Relaxed structures: BaSn3

Films of BaSn3 with (0001) faces were cut to different thicknesses. Each has the bulk's composition, and bare surfaces. The in-plane lattice was held at the bulk's, and all atoms relaxed.

BaSn3 (P63/mmc), relaxed in PBEsol (GPAW):
{"group": "P6_3/mmc", "cell": {"a": 7.229, "c": 5.39}, "sites": [["Ba", "2c", "1/3", "2/3", 0.25], ["Sn", "6h", 0.1419, 0.2839, 0.75]]}

BaSn3 (P63/mmc), relaxed in PBE+D3(BJ) (CP2K):
{"group": "P6_3/mmc", "cell": {"a": 7.31, "c": 5.495}, "sites": [["Ba", "2c", "1/3", "2/3", 0.25], ["Sn", "6h", 0.1431, 0.2862, 0.75]]}

The (0001) surface of BaSn3 (P63/mmc), 5.4 Å film, relaxed in PBEsol (GPAW):
8
Lattice="7.2287 0 0 -3.6143 6.2602 0 0 0 15.6999" pbc="T T F"
Ba 0 4.173 6.275
Sn 1.603 0.925 6.638
Sn 5.626 0.925 6.638
Sn 3.614 4.41 6.638
Sn 0 1.85 9.062
Sn -2.012 5.335 9.062
Sn 2.012 5.335 9.062
Ba 3.614 2.087 9.425

The (0001) surface of BaSn3 (P63/mmc), 5.4 Å film, relaxed in PBE+D3(BJ) (CP2K):
8
Lattice="7.3115 0 0 -3.6557 6.3319 0 0 0 15.6999" pbc="T T F"
Ba 0 4.221 6.153
Sn 1.665 0.962 6.619
Sn 5.646 0.962 6.619
Sn 3.656 4.409 6.619
Sn 0 1.923 9.081
Sn -1.99 5.37 9.081
Sn 1.99 5.37 9.081
Ba 3.656 2.111 9.547

The (0001) surface of BaSn3 (P63/mmc), 8.1 Å film, relaxed in PBEsol (GPAW):
12
Lattice="7.2287 0 0 -3.6143 6.2602 0 0 0 18.3999" pbc="T T F"
Sn 1.52 0.877 6.613
Sn 5.709 0.877 6.613
Ba 0 4.173 6.636
Sn 3.614 4.506 6.613
Sn 0 1.867 9.2
Ba 3.614 2.087 9.2
Sn -1.998 5.327 9.2
Sn 1.998 5.327 9.2
Sn 1.52 0.877 11.787
Sn 5.709 0.877 11.787
Ba 0 4.173 11.764
Sn 3.614 4.506 11.787

The (0001) surface of BaSn3 (P63/mmc), 8.1 Å film, relaxed in PBE+D3(BJ) (CP2K):
12
Lattice="7.3115 0 0 -3.6557 6.3319 0 0 0 18.3999" pbc="T T F"
Sn 1.553 0.897 6.532
Sn 5.758 0.897 6.532
Sn 3.656 4.538 6.532
Ba 0 4.221 6.586
Sn 0 1.888 9.2
Ba 3.656 2.111 9.2
Sn -2.02 5.388 9.2
Sn 2.02 5.388 9.2
Ba 0 4.221 11.814
Sn 1.553 0.897 11.868
Sn 5.758 0.897 11.868
Sn 3.656 4.538 11.868

The (0001) surface of BaSn3 (P63/mmc), 10.8 Å film, relaxed in PBEsol (GPAW):
16
Lattice="7.2287 0 0 -3.6143 6.2602 0 0 0 21.0998" pbc="T T F"
Sn 1.492 0.861 6.464
Sn 5.737 0.861 6.464
Sn 3.614 4.538 6.464
Ba 0 4.173 6.619
Sn 0 1.744 9.153
Sn -2.104 5.388 9.153
Sn 2.104 5.388 9.153
Ba 3.614 2.087 9.302
Ba 0 4.173 11.797
Sn 1.51 0.872 11.946
Sn 5.719 0.872 11.946
Sn 3.614 4.517 11.946
Ba 3.614 2.087 14.481
Sn 0 1.723 14.635
Sn -2.123 5.399 14.635
Sn 2.123 5.399 14.635

The (0001) surface of BaSn3 (P63/mmc), 10.8 Å film, relaxed in PBE+D3(BJ) (CP2K):
16
Lattice="7.3115 0 0 -3.6557 6.3319 0 0 0 21.0998" pbc="T T F"
Sn 1.524 0.88 6.36
Sn 5.788 0.88 6.36
Sn 3.656 4.572 6.36
Ba 0 4.221 6.544
Sn 0 1.773 9.125
Sn -2.121 5.446 9.125
Sn 2.121 5.446 9.125
Ba 3.656 2.111 9.295
Ba 0 4.221 11.805
Sn 1.535 0.886 11.974
Sn 5.776 0.886 11.974
Sn 3.656 4.559 11.974
Ba 3.656 2.111 14.556
Sn 0 1.76 14.739
Sn -2.132 5.452 14.739
Sn 2.132 5.452 14.739
